Relaxed structures: Sn6GeSi5

One point defect at a time was put into Sn6GeSi5: Sn vacancy (site 4 of 6); Sn vacancy (site 5 of 6). The perfect cell has 36 atoms. Its lattice was held, and the atoms relaxed.

A neutral Sn vacancy (site 4 of 6) in Sn6GeSi5 (P3m1), 36-atom cell, spin-polarized, relaxed in r2SCAN:
{"group": "P31m", "cell": {"a": 7.34, "c": 21.151}, "sites": [["Ge", "3c", 0, 0.3249, 0.1858], ["Si", "1a", 0, 0, 0.0097], ["Si", "1a", 0, 0, 0.6809], ["Si", "1a", 0, 0, 0.794], ["Si", "2b", "1/3", "2/3", 0.0163], ["Si", "2b", "1/3", "2/3", 0.6793], ["Si", "2b", "1/3", "2/3", 0.7925], ["Si", "3c", 0, 0.326, 0.5323], ["Si", "3c", 0, 0.3313, 0.6454], ["Sn", "1a", 0, 0, 0.1327], ["Sn", "1a", 0, 0, 0.4784], ["Sn", "2b", "1/3", "2/3", 0.1421], ["Sn", "2b", "1/3", "2/3", 0.3558], ["Sn", "2b", "1/3", "2/3", 0.4911], ["Sn", "3c", 0, 0.2512, 0.3117], ["Sn", "3c", 0, 0.335, 0.8362], ["Sn", "3c", 0, 0.337, 0.9717]]}

A neutral Sn vacancy (site 4 of 6) in Sn6GeSi5 (P3m1), 36-atom cell, spin-polarized, relaxed in PBEsol:
{"group": "P31m", "cell": {"a": 7.297, "c": 21.121}, "sites": [["Ge", "3c", 0, 0.324, 0.1875], ["Si", "1a", 0, 0, 0.0093], ["Si", "1a", 0, 0, 0.6799], ["Si", "1a", 0, 0, 0.7933], ["Si", "2b", "1/3", "2/3", 0.0167], ["Si", "2b", "1/3", "2/3", 0.6774], ["Si", "2b", "1/3", "2/3", 0.791], ["Si", "3c", 0, 0.3234, 0.5319], ["Si", "3c", 0, 0.3304, 0.6454], ["Sn", "1a", 0, 0, 0.1327], ["Sn", "1a", 0, 0, 0.4754], ["Sn", "2b", "1/3", "2/3", 0.1428], ["Sn", "2b", "1/3", "2/3", 0.3566], ["Sn", "2b", "1/3", "2/3", 0.4917], ["Sn", "3c", 0, 0.2496, 0.3141], ["Sn", "3c", 0, 0.3353, 0.8353], ["Sn", "3c", 0, 0.3377, 0.9712]]}

A neutral Sn vacancy (site 5 of 6) in Sn6GeSi5 (P3m1), 36-atom cell, relaxed in r2SCAN:
{"group": "P31m", "cell": {"a": 7.34, "c": 21.151}, "sites": [["Ge", "1a", 0, 0, 0.183], ["Ge", "2b", "1/3", "2/3", 0.1788], ["Si", "1a", 0, 0, 0.5416], ["Si", "1a", 0, 0, 0.6545], ["Si", "2b", "1/3", "2/3", 0.5454], ["Si", "2b", "1/3", "2/3", 0.6591], ["Si", "3c", 0, 0.6727, 0.6928], ["Si", "3c", 0, 0.6753, 0.0094], ["Si", "3c", 0, 0.7067, 0.8057], ["Sn", "1a", 0, 0, 0.3077], ["Sn", "1a", 0, 0, 0.9544], ["Sn", "2b", "1/3", "2/3", 0.3038], ["Sn", "2b", "1/3", "2/3", 0.8372], ["Sn", "2b", "1/3", "2/3", 0.9718], ["Sn", "3c", 0, 0.6629, 0.3662], ["Sn", "3c", 0, 0.6644, 0.5013], ["Sn", "3c", 0, 0.6712, 0.1338]]}

A neutral Sn vacancy (site 5 of 6) in Sn6GeSi5 (P3m1), 36-atom cell, relaxed in PBEsol:
{"group": "P31m", "cell": {"a": 7.297, "c": 21.121}, "sites": [["Ge", "1a", 0, 0, 0.1837], ["Ge", "2b", "1/3", "2/3", 0.1771], ["Si", "1a", 0, 0, 0.5421], ["Si", "1a", 0, 0, 0.655], ["Si", "2b", "1/3", "2/3", 0.5488], ["Si", "2b", "1/3", "2/3", 0.6629], ["Si", "3c", 0, 0.6754, 0.694], ["Si", "3c", 0, 0.6815, 0.007], ["Si", "3c", 0, 0.7346, 0.8072], ["Sn", "1a", 0, 0, 0.3092], ["Sn", "1a", 0, 0, 0.9448], ["Sn", "2b", "1/3", "2/3", 0.3029], ["Sn", "2b", "1/3", "2/3", 0.8346], ["Sn", "2b", "1/3", "2/3", 0.9701], ["Sn", "3c", 0, 0.6603, 0.368], ["Sn", "3c", 0, 0.6627, 0.5035], ["Sn", "3c", 0, 0.6733, 0.1317]]}
